Relaxed structures: SiGe

In SiGe, every Ge atom was replaced by C or Sn. Each began in the structure of SiGe, and the atoms and the lattice relaxed within its symmetry.

SiGe (F-43m), relaxed in optB88-vdW (CP2K):
{"group": "F-43m", "cell": {"a": 5.618}, "sites": [["Ge", "4d", 0.25, 0.25, 0.75], ["Si", "4a", 0, 0, 0]]}

SiC (F-43m), relaxed in optB88-vdW (CP2K):
{"group": "F-43m", "cell": {"a": 4.374}, "sites": [["C", "4d", 0.25, 0.25, 0.75], ["Si", "4a", 0, 0, 0]]}

SiSn (F-43m), relaxed in SCAN (GPAW):
{"group": "F-43m", "cell": {"a": 6.001}, "sites": [["Si", "4a", 0, 0, 0], ["Sn", "4d", 0.25, 0.25, 0.75]]}
